Relaxed structures: Ti2TaNbN4

In Ti2TaNbN4, one N atom in 20 (next to 1 Nb, 1 Ta and 4 Ti) was replaced by C or S. All runs used one cell of 40 atoms, in which the atoms and the lattice relaxed.

Ti2TaNbN4 (I4/mmm), relaxed in HSE06:
{"group": "I4/mmm", "cell": {"a": 4.309, "c": 8.586}, "sites": [["N", "4c", 0, 0.5, 0], ["N", "4e", 0, 0, 0.2521], ["Nb", "2a", 0, 0, 0], ["Ta", "2b", 0, 0, 0.5], ["Ti", "4d", 0, 0.5, 0.25]]}

C substituting for N (next to 1 Nb, 1 Ta and 4 Ti) in Ti2TaNbN4 (I4/mmm), 1 in 20, relaxed in r2SCAN:
{"group": "I4", "cell": {"a": 9.699, "c": 8.644}, "sites": [["C", "2a", 0, 0, 0.2515], ["N", "2a", 0, 0, 0.7471], ["N", "4b", 0, 0.5, 0], ["N", "8c", 0.1009, 0.3006, 0.7527], ["N", "8c", 0.1019, 0.3008, 0.2474], ["N", "8c", 0.1045, 0.7991, 0.9997], ["N", "8c", 0.1056, 0.8002, 0.5003], ["Nb", "2a", 0, 0, 0.0051], ["Nb", "8c", 0.0932, 0.3011, 0.5002], ["Ta", "2a", 0, 0, 0.4951], ["Ta", "8c", 0.0949, 0.2997, 0.9999], ["Ti", "4b", 0, 0.5, 0.25], ["Ti", "8c", 0.0959, 0.8028, 0.2503], ["Ti", "8c", 0.0975, 0.8018, 0.7498]]}

C substituting for N (next to 1 Nb, 1 Ta and 4 Ti) in Ti2TaNbN4 (I4/mmm), 1 in 20, relaxed in PBEsol:
{"group": "I4", "cell": {"a": 9.634, "c": 8.595}, "sites": [["C", "2a", 0, 0, 0.251], ["N", "2a", 0, 0, 0.7477], ["N", "4b", 0, 0.5, 0.0001], ["N", "8c", 0.1004, 0.3004, 0.752], ["N", "8c", 0.1016, 0.3006, 0.248], ["N", "8c", 0.1032, 0.7995, 0.9999], ["N", "8c", 0.1038, 0.8, 0.5002], ["Nb", "2a", 0, 0, 0.0032], ["Nb", "8c", 0.0955, 0.3009, 0.5001], ["Ta", "2a", 0, 0, 0.4966], ["Ta", "8c", 0.0964, 0.3001, 0.9999], ["Ti", "4b", 0, 0.5, 0.2501], ["Ti", "8c", 0.0972, 0.8021, 0.2502], ["Ti", "8c", 0.0984, 0.8018, 0.75]]}

C substituting for N (next to 1 Nb, 1 Ta and 4 Ti) in Ti2TaNbN4 (I4/mmm), 1 in 20, relaxed in HSE06:
{"group": "I4", "cell": {"a": 9.65, "c": 8.59}, "sites": [["C", "2a", 0, 0, 0.2512], ["N", "2a", 0, 0, 0.7478], ["N", "4b", 0, 0.5, 0.0001], ["N", "8c", 0.1015, 0.3011, 0.7522], ["N", "8c", 0.1024, 0.301, 0.2479], ["N", "8c", 0.1057, 0.7985, 0.9997], ["N", "8c", 0.1076, 0.8005, 0.5002], ["Nb", "2a", 0, 0, 0.0049], ["Nb", "8c", 0.0908, 0.3017, 0.5006], ["Ta", "2a", 0, 0, 0.4953], ["Ta", "8c", 0.0937, 0.2992, 0.9996], ["Ti", "4b", 0, 0.5, 0.25], ["Ti", "8c", 0.0954, 0.8039, 0.2505], ["Ti", "8c", 0.0963, 0.8026, 0.7495]]}

S substituting for N (next to 1 Nb, 1 Ta and 4 Ti) in Ti2TaNbN4 (I4/mmm), 1 in 20, relaxed in r2SCAN:
{"group": "I4", "cell": {"a": 9.763, "c": 8.741}, "sites": [["N", "2a", 0, 0, 0.746], ["N", "4b", 0, 0.5, 0.0001], ["N", "8c", 0.0901, 0.2956, 0.7562], ["N", "8c", 0.0945, 0.802, 0.9991], ["N", "8c", 0.0947, 0.7992, 0.4978], ["N", "8c", 0.0975, 0.3004, 0.2491], ["Nb", "2a", 0, 0, 0.9704], ["Nb", "8c", 0.1065, 0.2985, 0.505], ["S", "2a", 0, 0, 0.2484], ["Ta", "2a", 0, 0, 0.5224], ["Ta", "8c", 0.1053, 0.298, 0.0024], ["Ti", "4b", 0, 0.5, 0.2493], ["Ti", "8c", 0.1013, 0.7956, 0.7484], ["Ti", "8c", 0.1154, 0.7794, 0.2454]]}

S substituting for N (next to 1 Nb, 1 Ta and 4 Ti) in Ti2TaNbN4 (I4/mmm), 1 in 20, relaxed in PBEsol:
{"group": "I4", "cell": {"a": 9.696, "c": 8.688}, "sites": [["N", "2a", 0, 0, 0.7462], ["N", "4b", 0, 0.5, 0.0004], ["N", "8c", 0.0917, 0.2953, 0.7528], ["N", "8c", 0.0986, 0.8009, 0.0008], ["N", "8c", 0.0987, 0.7996, 0.4995], ["N", "8c", 0.0991, 0.2994, 0.2485], ["Nb", "2a", 0, 0, 0.9727], ["Nb", "8c", 0.1013, 0.2992, 0.5001], ["S", "2a", 0, 0, 0.248], ["Ta", "2a", 0, 0, 0.5214], ["Ta", "8c", 0.1005, 0.2987, 0.0016], ["Ti", "4b", 0, 0.5, 0.2501], ["Ti", "8c", 0.0992, 0.7953, 0.7498], ["Ti", "8c", 0.1121, 0.7782, 0.2495]]}

S substituting for N (next to 1 Nb, 1 Ta and 4 Ti) in Ti2TaNbN4 (I4/mmm), 1 in 20, relaxed in HSE06:
{"group": "I4", "cell": {"a": 9.712, "c": 8.71}, "sites": [["N", "2a", 0, 0, 0.746], ["N", "4b", 0, 0.5, 0.4999], ["N", "8c", 0.0901, 0.2939, 0.7573], ["N", "8c", 0.0941, 0.8032, 0.9988], ["N", "8c", 0.0949, 0.7992, 0.4965], ["N", "8c", 0.0992, 0.2995, 0.25], ["Nb", "2a", 0, 0, 0.9681], ["Nb", "8c", 0.1075, 0.2995, 0.5089], ["S", "2a", 0, 0, 0.2479], ["Ta", "2a", 0, 0, 0.5231], ["Ta", "8c", 0.1055, 0.2983, 0.0023], ["Ti", "4b", 0, 0.5, 0.2488], ["Ti", "8c", 0.099, 0.796, 0.7482], ["Ti", "8c", 0.1138, 0.7766, 0.2423]]}
